Relaxed structures: Nb

In pure Nb, every Nb atom was replaced by Ti, Fe or Ta. Each began in the structure of Nb, and the atoms and the lattice relaxed within its symmetry.

Nb (Im-3m), relaxed in optB88-vdW (VASP):
{"group": "Im-3m", "cell": {"a": 3.316}, "sites": [["Nb", "2a", 0, 0, 0]]}

Ti (Im-3m), spin-polarized, unstable to distortion according to a learned potential, relaxed in optB88-vdW (VASP) (doubtful):
{"group": "Im-3m", "cell": {"a": 3.231}, "sites": [["Ti", "2a", 0, 0, 0]]}

Ti (Im-3m), spin-polarized, unstable to distortion according to a learned potential, relaxed in PBE (CP2K) (doubtful):
{"group": "Im-3m", "cell": {"a": 3.257}, "sites": [["Ti", "2a", 0, 0, 0]]}

Fe (Im-3m), spin-polarized, relaxed in r2SCAN (GPAW):
{"group": "Im-3m", "cell": {"a": 2.878}, "sites": [["Fe", "2a", 0, 0, 0]]}

Fe (Im-3m), spin-polarized, relaxed in PBE (CP2K):
{"group": "Im-3m", "cell": {"a": 2.85}, "sites": [["Fe", "2a", 0, 0, 0]]}
